Relaxed structures: Pt3Al

In Pt3Al, one Al atom in 8 was replaced by Mg, Cr or Pd. All runs used one cell of 32 atoms, in which the atoms and the lattice relaxed.

Mg substituting for Al in Pt3Al (I4/mcm), 1 in 8, relaxed in r2SCAN:
{"group": "I-4m2", "cell": {"a": 7.752, "c": 15.76}, "sites": [["Al", "2a", 0, 0, 0], ["Al", "2c", 0, 0.5, 0.25], ["Al", "2d", 0, 0.5, 0.75], ["Al", "4e", 0, 0, 0.2513], ["Al", "4f", 0, 0.5, 0.5007], ["Mg", "2b", 0, 0, 0.5], ["Pt", "8g", 0.2469, 0.2469, 0], ["Pt", "8h", 0.2478, 0.2522, 0.25], ["Pt", "8i", 0, 0.2139, 0.1256], ["Pt", "8i", 0, 0.2202, 0.6276], ["Pt", "8i", 0, 0.2843, 0.3761], ["Pt", "8i", 0, 0.2844, 0.8742]]}

Mg substituting for Al in Pt3Al (I4/mcm), 1 in 8, relaxed in PBEsol:
{"group": "I-4m2", "cell": {"a": 7.738, "c": 15.598}, "sites": [["Al", "2a", 0, 0, 0], ["Al", "2c", 0, 0.5, 0.25], ["Al", "2d", 0, 0.5, 0.75], ["Al", "4e", 0, 0, 0.2518], ["Al", "4f", 0, 0.5, 0.5005], ["Mg", "2b", 0, 0, 0.5], ["Pt", "8g", 0.2473, 0.2473, 0], ["Pt", "8h", 0.2484, 0.2516, 0.25], ["Pt", "8i", 0, 0.227, 0.1257], ["Pt", "8i", 0, 0.2328, 0.627], ["Pt", "8i", 0, 0.271, 0.8743], ["Pt", "8i", 0, 0.272, 0.3758]]}

Mg substituting for Al in Pt3Al (I4/mcm), 1 in 8, relaxed in r2SCAN+rVV10:
{"group": "I-4m2", "cell": {"a": 7.727, "c": 15.699}, "sites": [["Al", "2a", 0, 0, 0], ["Al", "2c", 0, 0.5, 0.25], ["Al", "2d", 0, 0.5, 0.75], ["Al", "4e", 0, 0, 0.2514], ["Al", "4f", 0, 0.5, 0.5007], ["Mg", "2b", 0, 0, 0.5], ["Pt", "8g", 0.2471, 0.2471, 0], ["Pt", "8h", 0.2478, 0.2522, 0.25], ["Pt", "8i", 0, 0.2159, 0.1256], ["Pt", "8i", 0, 0.2219, 0.6275], ["Pt", "8i", 0, 0.2824, 0.8742], ["Pt", "8i", 0, 0.2824, 0.3761]]}

Mg substituting for Al in Pt3Al (I4/mcm), 1 in 8, relaxed in HSE06:
{"group": "I-4m2", "cell": {"a": 7.735, "c": 15.697}, "sites": [["Al", "2a", 0, 0, 0], ["Al", "2c", 0, 0.5, 0.25], ["Al", "2d", 0, 0.5, 0.75], ["Al", "4e", 0, 0, 0.2515], ["Al", "4f", 0, 0.5, 0.5006], ["Mg", "2b", 0, 0, 0.5], ["Pt", "8g", 0.2469, 0.2469, 0], ["Pt", "8h", 0.2478, 0.2522, 0.25], ["Pt", "8i", 0, 0.2156, 0.1256], ["Pt", "8i", 0, 0.222, 0.6275], ["Pt", "8i", 0, 0.2826, 0.8741], ["Pt", "8i", 0, 0.2827, 0.376]]}

Cr substituting for Al in Pt3Al (I4/mcm), 1 in 8, spin-polarized, relaxed in r2SCAN:
{"group": "I-4m2", "cell": {"a": 7.764, "c": 15.664}, "sites": [["Al", "2a", 0, 0, 0], ["Al", "2c", 0, 0.5, 0.25], ["Al", "2d", 0, 0.5, 0.75], ["Al", "4e", 0, 0, 0.2507], ["Al", "4f", 0, 0.5, 0.5003], ["Cr", "2b", 0, 0, 0.5], ["Pt", "8g", 0.249, 0.249, 0], ["Pt", "8h", 0.2483, 0.2517, 0.25], ["Pt", "8i", 0, 0.2205, 0.1248], ["Pt", "8i", 0, 0.2238, 0.6259], ["Pt", "8i", 0, 0.2769, 0.376], ["Pt", "8i", 0, 0.2787, 0.8741]]}

Cr substituting for Al in Pt3Al (I4/mcm), 1 in 8, spin-polarized, relaxed in PBEsol:
{"group": "I-4m2", "cell": {"a": 7.743, "c": 15.503}, "sites": [["Al", "2a", 0, 0, 0], ["Al", "2c", 0, 0.5, 0.25], ["Al", "2d", 0, 0.5, 0.75], ["Al", "4e", 0, 0, 0.2499], ["Al", "4f", 0, 0.5, 0], ["Cr", "2b", 0, 0, 0.5], ["Pt", "8g", 0.2481, 0.2481, 0.5], ["Pt", "8h", 0.2493, 0.2507, 0.25], ["Pt", "8i", 0, 0.2403, 0.6248], ["Pt", "8i", 0, 0.2405, 0.1244], ["Pt", "8i", 0, 0.2575, 0.3758], ["Pt", "8i", 0, 0.2595, 0.8749]]}

Cr substituting for Al in Pt3Al (I4/mcm), 1 in 8, spin-polarized, relaxed in r2SCAN+rVV10:
{"group": "I-4m2", "cell": {"a": 7.748, "c": 15.56}, "sites": [["Al", "2a", 0, 0, 0], ["Al", "2c", 0, 0.5, 0.25], ["Al", "2d", 0, 0.5, 0.75], ["Al", "4e", 0, 0, 0.2508], ["Al", "4f", 0, 0.5, 0.5001], ["Cr", "2b", 0, 0, 0.5], ["Pt", "8g", 0.2497, 0.2497, 0], ["Pt", "8h", 0.2487, 0.2513, 0.25], ["Pt", "8i", 0, 0.2292, 0.1246], ["Pt", "8i", 0, 0.232, 0.6257], ["Pt", "8i", 0, 0.2687, 0.3758], ["Pt", "8i", 0, 0.27, 0.8743]]}

Cr substituting for Al in Pt3Al (I4/mcm), 1 in 8, spin-polarized, relaxed in HSE06:
{"group": "I-4m2", "cell": {"a": 7.749, "c": 15.623}, "sites": [["Al", "2a", 0, 0, 0], ["Al", "2c", 0, 0.5, 0.25], ["Al", "2d", 0, 0.5, 0.75], ["Al", "4e", 0, 0, 0.2512], ["Al", "4f", 0, 0.5, 0.5005], ["Cr", "2b", 0, 0, 0.5], ["Pt", "8g", 0.2459, 0.2459, 0], ["Pt", "8h", 0.2482, 0.2519, 0.25], ["Pt", "8i", 0, 0.2204, 0.1256], ["Pt", "8i", 0, 0.2235, 0.6254], ["Pt", "8i", 0, 0.2768, 0.3766], ["Pt", "8i", 0, 0.2794, 0.8735]]}

Pd substituting for Al in Pt3Al (I4/mcm), 1 in 8, relaxed in r2SCAN:
{"group": "I-4m2", "cell": {"a": 7.792, "c": 15.584}, "sites": [["Al", "2a", 0, 0, 0], ["Al", "2c", 0, 0.5, 0.25], ["Al", "2d", 0, 0.5, 0.75], ["Al", "4e", 0, 0, 0.2524], ["Al", "4f", 0, 0.5, 0.5], ["Pd", "2b", 0, 0, 0.5], ["Pt", "8g", 0.2467, 0.2467, 0], ["Pt", "8h", 0.2498, 0.2502, 0.25], ["Pt", "8i", 0, 0.2477, 0.1257], ["Pt", "8i", 0, 0.2491, 0.8742], ["Pt", "8i", 0, 0.2532, 0.6263], ["Pt", "8i", 0, 0.2544, 0.3738]]}

Pd substituting for Al in Pt3Al (I4/mcm), 1 in 8, relaxed in PBEsol:
{"group": "I-4m2", "cell": {"a": 7.757, "c": 15.518}, "sites": [["Al", "2a", 0, 0, 0], ["Al", "2c", 0, 0.5, 0.25], ["Al", "2d", 0, 0.5, 0.75], ["Al", "4e", 0, 0, 0.2517], ["Al", "4f", 0, 0.5, 0], ["Pd", "2b", 0, 0, 0.5], ["Pt", "8g", 0.2475, 0.2475, 0], ["Pt", "8h", 0.2499, 0.2501, 0.75], ["Pt", "8i", 0, 0.2488, 0.8745], ["Pt", "8i", 0, 0.2488, 0.1256], ["Pt", "8i", 0, 0.253, 0.626], ["Pt", "8i", 0, 0.253, 0.374]]}

Pd substituting for Al in Pt3Al (I4/mcm), 1 in 8, relaxed in r2SCAN+rVV10:
{"group": "I-4m2", "cell": {"a": 7.766, "c": 15.532}, "sites": [["Al", "2a", 0, 0, 0], ["Al", "2c", 0, 0.5, 0.25], ["Al", "2d", 0, 0.5, 0.75], ["Al", "4e", 0, 0, 0.2521], ["Al", "4f", 0, 0.5, 0.5], ["Pd", "2b", 0, 0, 0.5], ["Pt", "8g", 0.247, 0.247, 0], ["Pt", "8h", 0.25, 0.25, 0.25], ["Pt", "8i", 0, 0.2484, 0.8743], ["Pt", "8i", 0, 0.2487, 0.1257], ["Pt", "8i", 0, 0.2535, 0.3738], ["Pt", "8i", 0, 0.2536, 0.6262]]}

Pd substituting for Al in Pt3Al (I4/mcm), 1 in 8, relaxed in HSE06:
{"group": "I-4m2", "cell": {"a": 7.772, "c": 15.536}, "sites": [["Al", "2a", 0, 0, 0], ["Al", "2c", 0, 0.5, 0.25], ["Al", "2d", 0, 0.5, 0.75], ["Al", "4e", 0, 0, 0.2528], ["Al", "4f", 0, 0.5, 0.5], ["Pd", "2b", 0, 0, 0.5], ["Pt", "8g", 0.2467, 0.2467, 0], ["Pt", "8h", 0.25, 0.25, 0.25], ["Pt", "8i", 0, 0.248, 0.8743], ["Pt", "8i", 0, 0.2482, 0.1257], ["Pt", "8i", 0, 0.2543, 0.3735], ["Pt", "8i", 0, 0.2545, 0.6265]]}
